Relaxed structures: BaZn

Films of BaZn were cut with (10-10) or (11-20) faces. Each has the bulk's composition, and bare surfaces. The in-plane lattice was held at the bulk's, and all atoms relaxed.

BaZn (P63/mmc), relaxed in r2SCAN:
{"group": "P6_3/mmc", "cell": {"a": 4.69, "c": 16.854}, "sites": [["Ba", "4f", "1/3", "2/3", 0.6266], ["Zn", "2b", 0, 0, 0.25], ["Zn", "2c", "1/3", "2/3", 0.25]]}

BaZn (P63/mmc), relaxed in PBEsol:
{"group": "P6_3/mmc", "cell": {"a": 4.609, "c": 16.248}, "sites": [["Ba", "4f", "1/3", "2/3", 0.6245], ["Zn", "2b", 0, 0, 0.25], ["Zn", "2c", "1/3", "2/3", 0.25]]}

The (10-10) surface of BaZn (P63/mmc), 12.0 Å film, relaxed in r2SCAN:
24
Lattice="4.6902 0 0 0 16.8517 0 0 0 23.6411" pbc="T T F"
Ba 0 10.574 6.56
Ba 0 14.704 6.56
Zn 0 4.213 6.668
Zn 2.345 4.213 7.706
Zn 2.345 12.639 7.787
Ba 0 2.065 9.076
Ba 0 6.361 9.076
Zn 0 12.639 9.148
Zn 2.345 4.213 10.386
Ba 2.345 10.579 10.531
Ba 2.345 14.699 10.531
Zn 0 4.213 11.747
Zn 0 12.639 11.894
Ba 2.345 2.153 13.11
Ba 2.345 6.273 13.11
Zn 2.345 12.639 13.255
Zn 0 4.213 14.493
Ba 0 10.491 14.565
Ba 0 14.786 14.565
Zn 2.345 4.213 15.854
Zn 2.345 12.639 15.935
Zn 0 12.639 16.973
Ba 0 2.148 17.081
Ba 0 6.278 17.081

The (10-10) surface of BaZn (P63/mmc), 12.0 Å film, relaxed in PBEsol:
24
Lattice="4.6075 0 0 0 16.2513 0 0 0 23.6411" pbc="T T F"
Ba 0 10.142 6.637
Ba 0 14.235 6.637
Zn 0 4.063 6.733
Zn 2.304 4.063 7.79
Zn 2.304 12.188 7.819
Ba 0 1.98 9.166
Ba 0 6.146 9.166
Zn 0 12.188 9.166
Zn 2.304 4.063 10.463
Ba 2.304 10.161 10.515
Ba 2.304 14.216 10.515
Zn 0 4.063 11.799
Zn 0 12.188 11.842
Ba 2.304 2.035 13.126
Ba 2.304 6.09 13.126
Zn 2.304 12.188 13.178
Zn 0 4.063 14.475
Ba 0 10.105 14.475
Ba 0 14.272 14.475
Zn 2.304 4.063 15.822
Zn 2.304 12.188 15.851
Zn 0 12.188 16.909
Ba 0 2.016 17.004
Ba 0 6.109 17.004

The (11-20) surface of BaZn (P63/mmc), 11.5 Å film, relaxed in r2SCAN:
40
Lattice="16.8517 0 0 0 8.1237 0 0 0 22.2154" pbc="T T F"
Ba 2.16 1.466 6.404
Ba 6.266 1.466 6.404
Ba 10.586 6.657 6.404
Ba 14.692 6.657 6.404
Zn 12.639 1.31 6.618
Zn 12.639 3.89 6.641
Zn 4.213 4.233 6.641
Zn 4.213 6.814 6.618
Zn 4.213 0.146 8.778
Ba 10.465 2.597 8.832
Ba 14.813 2.597 8.832
Zn 4.213 2.774 8.78
Zn 12.639 5.349 8.78
Ba 2.039 5.527 8.832
Ba 6.387 5.527 8.832
Zn 12.639 7.978 8.778
Zn 12.639 1.238 11.108
Ba 2.094 1.458 11.108
Ba 6.331 1.458 11.108
Zn 12.639 3.966 11.108
Zn 4.213 4.158 11.108
Ba 10.52 6.665 11.108
Ba 14.757 6.665 11.108
Zn 4.213 6.886 11.108
Zn 4.213 0.146 13.438
Ba 10.465 2.597 13.384
Ba 14.813 2.597 13.384
Zn 4.213 2.774 13.435
Zn 12.639 5.349 13.435
Ba 2.039 5.527 13.384
Ba 6.387 5.527 13.384
Zn 12.639 7.978 13.438
Zn 12.639 1.31 15.597
Zn 12.639 3.89 15.575
Zn 4.213 4.233 15.575
Zn 4.213 6.814 15.597
Ba 2.16 1.466 15.811
Ba 6.266 1.466 15.811
Ba 10.586 6.657 15.811
Ba 14.692 6.657 15.811

The (11-20) surface of BaZn (P63/mmc), 11.5 Å film, relaxed in PBEsol:
40
Lattice="16.2513 0 0 0 7.9803 0 0 0 22.2154" pbc="T T F"
Ba 2.042 1.448 6.501
Ba 6.084 1.448 6.501
Ba 10.168 6.533 6.501
Ba 14.209 6.533 6.501
Zn 12.188 1.268 6.634
Zn 4.063 6.713 6.634
Zn 12.188 3.828 6.654
Zn 4.063 4.152 6.654
Zn 4.063 0.133 8.818
Zn 4.063 2.735 8.825
Zn 12.188 5.245 8.825
Zn 12.188 7.847 8.818
Ba 10.076 2.557 8.86
Ba 14.301 2.557 8.86
Ba 1.951 5.424 8.86
Ba 6.175 5.424 8.86
Zn 12.188 1.225 11.108
Ba 1.984 1.423 11.108
Ba 6.142 1.423 11.108
Zn 12.188 3.895 11.108
Zn 4.063 4.086 11.108
Ba 10.109 6.558 11.108
Ba 14.268 6.558 11.108
Zn 4.063 6.755 11.108
Zn 4.063 0.133 13.397
Ba 10.076 2.557 13.356
Ba 14.301 2.557 13.356
Zn 4.063 2.735 13.39
Zn 12.188 5.245 13.39
Ba 1.951 5.424 13.356
Ba 6.175 5.424 13.356
Zn 12.188 7.847 13.397
Zn 12.188 1.268 15.582
Zn 12.188 3.828 15.561
Zn 4.063 4.152 15.561
Zn 4.063 6.713 15.582
Ba 2.042 1.448 15.714
Ba 6.084 1.448 15.714
Ba 10.168 6.533 15.714
Ba 14.209 6.533 15.714
